Computed properties of CsK2InCl6 (R-3)

This crystal was derived from K3InCl6 (R-3) by replacing 33.3% of the K by Cs in an ordered pattern.

We optimised the atoms and lattice with plane-wave HSE06 in our DFT code, keeping the symmetry. For comparison we relaxed it with r2SCAN (our DFT code) and the machine-learned potential PET-OMAD-S.

Computing times, on virtual CPUs of a shared AMD EPYC server
Method | k-points | One run
HSE06 (our DFT code) | 4×4×4 | 94 s on 2 CPUs
r2SCAN (our DFT code) | 4×4×4 | 53 s on 1 CPU
MS2 (GPAW) | 4×4×4 | not given
Hartree-Fock (our DFT code) | 2×2×2 | 79 s on 1 CPU
PET-OMAD-S | n/a | under 1 s on 1 CPU
One run is the wall time to compute the 10-atom cell from scratch, at fixed geometry with those k-points, plus any analysis of its bands, orbitals and charges, which differs between methods. Semilocal runs correct the energies, forces and stresses of Hartree-Fock (our DFT code) for a coarse k-mesh, and a single run's time leaves them out.

Property | HSE06 | r2SCAN | PET-OMAD-S
Band gap (eV) | 5.23 | 4.44 | n/a
Formation energy (eV/atom) | −1.787 | −1.934 | −1.692
Volume per atom (Å³) | 35.23 | 34.65 | 33.75
Bulk modulus (GPa) | n/a | n/a | 15
Harmonic-mean electron mass (m_e) | n/a | 0.786 | n/a
Shear modulus (GPa) | n/a | n/a | 5

In HSE06 the gap is indirect. Hartree-Fock typically makes a semiconductor's gap 5.9 eV too wide. Hartree-Fock in our DFT code disagrees on the band gap, giving 12.18 eV. BLYP in our DFT code disagrees on the volume per atom, giving 37.98 Å³.

At 0 K, HSE06 finds no imaginary vibration at the zone centre. Its HSE06 energy of mixing from K3InCl6 and Cs3InCl6 in the R-3 structure is +11 meV/atom.

The crystal is trigonal (R-3). Its primitive cell in extended XYZ format, in Å:
10
Lattice="4.0378 2.3312 6.2376 -4.0378 2.3312 6.2376 0 -4.6625 6.2376" pbc="T T T"
Cl -1.015 1.792 10.84
Cl 1.015 -1.792 7.873
Cl -1.044 -1.775 10.84
Cl 1.044 1.775 7.873
Cl 2.059 -0.016 10.84
Cl -2.059 0.016 7.873
Cs 0 0 0
K 0 0 5.361
K 0 0 13.352
In 0 0 9.356

Cs has 6 Cl at 3.46 Å; K has 6 Cl at 3.16 to 3.25 Å; In has 6 Cl at 2.54 Å.